Relaxed structures: Cs4I3Br

One point defect at a time was put into Cs4I3Br: I-on-Br antisite; O interstitial. The perfect cell has 32 atoms. Its lattice was held, and the atoms relaxed.

A neutral I-on-Br antisite in Cs4I3Br (Im-3m), 32-atom cell, relaxed in PBE (Quantum ESPRESSO):
{"group": "Fm-3m", "cell": {"a": 18.414}, "sites": [["Br", "4a", 0, 0, 0], ["Br", "8c", 0.25, 0.25, 0.25], ["Cs", "32f", 0.1242, 0.1242, 0.1242], ["Cs", "32f", 0.1272, 0.1272, 0.3728], ["I", "4b", 0, 0, 0.5], ["I", "24d", 0, 0.25, 0.25], ["I", "24e", 0, 0, 0.2491]]}

A neutral O interstitial in Cs4I3Br (Im-3m), 32-atom cell, relaxed in PBE (Quantum ESPRESSO):
33
Lattice="9.207 -9.207 0 0 -9.207 -9.207 9.207 0 -9.207" pbc="T T T"
I 16.43 -16.151 -16.112
Br 11.489 -11.611 -16.112
Cs 13.801 -13.995 -13.977
Cs 9.288 -9.267 -13.83
Cs 13.877 -9.254 -13.753
Cs 9.167 -13.731 -13.672
I 11.509 -16.15 -11.546
I 6.894 -11.537 -11.51
I 11.582 -11.547 -11.51
I 16.101 -11.537 -11.508
Br 6.897 -6.93 -11.503
I 11.509 -6.943 -11.472
Cs 9.177 -9.365 -9.338
Cs 4.67 -9.254 -9.265
Cs 4.668 -4.624 -9.268
Cs 9.167 -4.524 -9.345
Cs 9.279 -13.829 -9.193
Cs 0.081 -9.267 -9.187
Cs 13.805 -9.09 -9.04
Cs 13.801 -4.788 -9.04
I 6.905 -11.551 -6.905
Br 11.486 -11.461 -6.905
I 2.519 -6.936 -6.905
I 7.296 -6.944 -6.905
I 10.973 -6.937 -6.905
O 12.954 -6.937 -6.905
I 6.904 -2.337 -6.905
Cs 13.805 -9.09 -4.77
Cs 0.072 -4.622 -4.617
Cs 9.177 -9.365 -4.472
Cs 4.668 -4.624 -4.543
Br 6.897 -6.93 -2.307
I 2.375 -2.34 -2.301
